Relaxed structures: AuCu

Films of AuCu with (110) faces were cut to different thicknesses. Each has the bulk's composition, and bare surfaces. The in-plane lattice was held at the bulk's, and all atoms relaxed.

The (110) surface of AuCu (P4/mmm), 6.0 Å film, relaxed in PBEsol (VASP):
6
Lattice="3.5235 0 0 0 4.0169 0 0 0 17.0168" pbc="T T F"
Au 0 2.008 6.506
Cu 1.762 0 6.57
Au 0 0 8.508
Cu 1.762 2.008 8.508
Cu 1.762 0 10.447
Au 0 2.008 10.511

The (110) surface of AuCu (P4/mmm), 10.0 Å film, relaxed in PBEsol (VASP):
10
Lattice="3.5235 0 0 0 4.0169 0 0 0 21.0336" pbc="T T F"
Au 0 2.008 6.509
Cu 1.762 0 6.583
Au 0 0 8.52
Cu 1.762 2.008 8.476
Cu 1.762 0 10.517
Au 0 2.008 10.517
Au 0 0 12.514
Cu 1.762 2.008 12.557
Cu 1.762 0 14.451
Au 0 2.008 14.525

The (110) surface of AuCu (P4/mmm), 12.1 Å film, relaxed in PBEsol (VASP):
12
Lattice="3.5235 0 0 0 4.0169 0 0 0 23.042" pbc="T T F"
Au 0 2.008 6.508
Cu 1.762 0 6.58
Au 0 0 8.519
Cu 1.762 2.008 8.482
Cu 1.762 0 10.517
Au 0 2.008 10.516
Au 0 0 12.526
Cu 1.762 2.008 12.525
Au 0 2.008 14.523
Cu 1.762 0 14.56
Au 0 0 16.534
Cu 1.762 2.008 16.462
